Relaxed structures: Zn2GaPN4

In Zn2GaPN4, every Ga atom was replaced by Al, Sc or In. Each began in the structure of Zn2GaPN4, and the atoms and the lattice relaxed within its symmetry.

Zn2GaPN4 (I-4), relaxed in optB88-vdW (SIESTA):
{"group": "I-4", "cell": {"a": 4.527, "c": 8.573}, "sites": [["Ga", "2b", 0, 0, 0.5], ["N", "8g", 0.2076, 0.2779, 0.3639], ["P", "2c", 0, 0.5, 0.25], ["Zn", "2a", 0, 0, 0], ["Zn", "2d", 0, 0.5, 0.75]]}

Zn2AlPN4 (I-4), relaxed in HSE06 (VASP):
{"group": "I-4", "cell": {"a": 4.449, "c": 8.392}, "sites": [["Al", "2b", 0, 0, 0.5], ["N", "8g", 0.1953, 0.2733, 0.366], ["P", "2c", 0, 0.5, 0.25], ["Zn", "2a", 0, 0, 0], ["Zn", "2d", 0, 0.5, 0.75]]}

Zn2AlPN4 (I-4), relaxed in optB88-vdW (SIESTA):
{"group": "I-4", "cell": {"a": 4.492, "c": 8.492}, "sites": [["Al", "2b", 0, 0, 0.5], ["N", "8g", 0.1993, 0.2717, 0.3669], ["P", "2c", 0, 0.5, 0.25], ["Zn", "2a", 0, 0, 0], ["Zn", "2d", 0, 0.5, 0.75]]}

Zn2ScPN4 (I-4), relaxed in r2SCAN (VASP):
{"group": "I-4", "cell": {"a": 4.485, "c": 9.026}, "sites": [["N", "8g", 0.2062, 0.7153, 0.1418], ["P", "2c", 0, 0.5, 0.25], ["Sc", "2b", 0, 0, 0.5], ["Zn", "2a", 0, 0, 0], ["Zn", "2d", 0, 0.5, 0.75]]}

Zn2ScPN4 (I-4), relaxed in HSE06 (VASP):
{"group": "I-4", "cell": {"a": 4.496, "c": 9.007}, "sites": [["N", "8g", 0.2066, 0.7128, 0.1416], ["P", "2c", 0, 0.5, 0.25], ["Sc", "2b", 0, 0, 0.5], ["Zn", "2a", 0, 0, 0], ["Zn", "2d", 0, 0.5, 0.75]]}

Zn2ScPN4 (I-4), relaxed in optB88-vdW (SIESTA):
{"group": "I-4", "cell": {"a": 4.53, "c": 9.086}, "sites": [["N", "8g", 0.2096, 0.7157, 0.1401], ["P", "2c", 0, 0.5, 0.25], ["Sc", "2b", 0, 0, 0.5], ["Zn", "2a", 0, 0, 0], ["Zn", "2d", 0, 0.5, 0.75]]}

Zn2InPN4 (I-4), relaxed in HSE06 (VASP):
{"group": "I-4", "cell": {"a": 4.559, "c": 8.895}, "sites": [["In", "2b", 0, 0, 0.5], ["N", "8g", 0.202, 0.719, 0.1437], ["P", "2c", 0, 0.5, 0.25], ["Zn", "2a", 0, 0, 0], ["Zn", "2d", 0, 0.5, 0.75]]}

Zn2InPN4 (I-4), relaxed in optB88-vdW (SIESTA):
{"group": "I-4", "cell": {"a": 4.611, "c": 9.029}, "sites": [["In", "2b", 0, 0, 0.5], ["N", "8g", 0.2024, 0.725, 0.1434], ["P", "2c", 0, 0.5, 0.25], ["Zn", "2a", 0, 0, 0], ["Zn", "2d", 0, 0.5, 0.75]]}

Zn2ScPN4 (I-4), held on the lattice of Zn2GaPN4, relaxed in PBEsol (VASP):
{"group": "I-4", "cell": {"a": 4.461, "c": 8.494}, "sites": [["N", "8g", 0.2075, 0.7203, 0.1407], ["P", "2c", 0, 0.5, 0.25], ["Sc", "2b", 0, 0, 0.5], ["Zn", "2a", 0, 0, 0], ["Zn", "2d", 0, 0.5, 0.75]]}

Zn2ScPN4 (I-4), held on the lattice of Zn2GaPN4, relaxed in r2SCAN (VASP):
{"group": "I-4", "cell": {"a": 4.474, "c": 8.481}, "sites": [["N", "8g", 0.2058, 0.7191, 0.1412], ["P", "2c", 0, 0.5, 0.25], ["Sc", "2b", 0, 0, 0.5], ["Zn", "2a", 0, 0, 0], ["Zn", "2d", 0, 0.5, 0.75]]}

Zn2ScPN4 (I-4), held on the lattice of Zn2GaPN4, relaxed in HSE06 (VASP):
{"group": "I-4", "cell": {"a": 4.48, "c": 8.467}, "sites": [["N", "8g", 0.2063, 0.7169, 0.1411], ["P", "2c", 0, 0.5, 0.25], ["Sc", "2b", 0, 0, 0.5], ["Zn", "2a", 0, 0, 0], ["Zn", "2d", 0, 0.5, 0.75]]}

Zn2ScPN4 (I-4), held on the lattice of Zn2GaPN4, relaxed in optB88-vdW (SIESTA):
{"group": "I-4", "cell": {"a": 4.527, "c": 8.573}, "sites": [["N", "8g", 0.209, 0.7191, 0.1398], ["P", "2c", 0, 0.5, 0.25], ["Sc", "2b", 0, 0, 0.5], ["Zn", "2a", 0, 0, 0], ["Zn", "2d", 0, 0.5, 0.75]]}
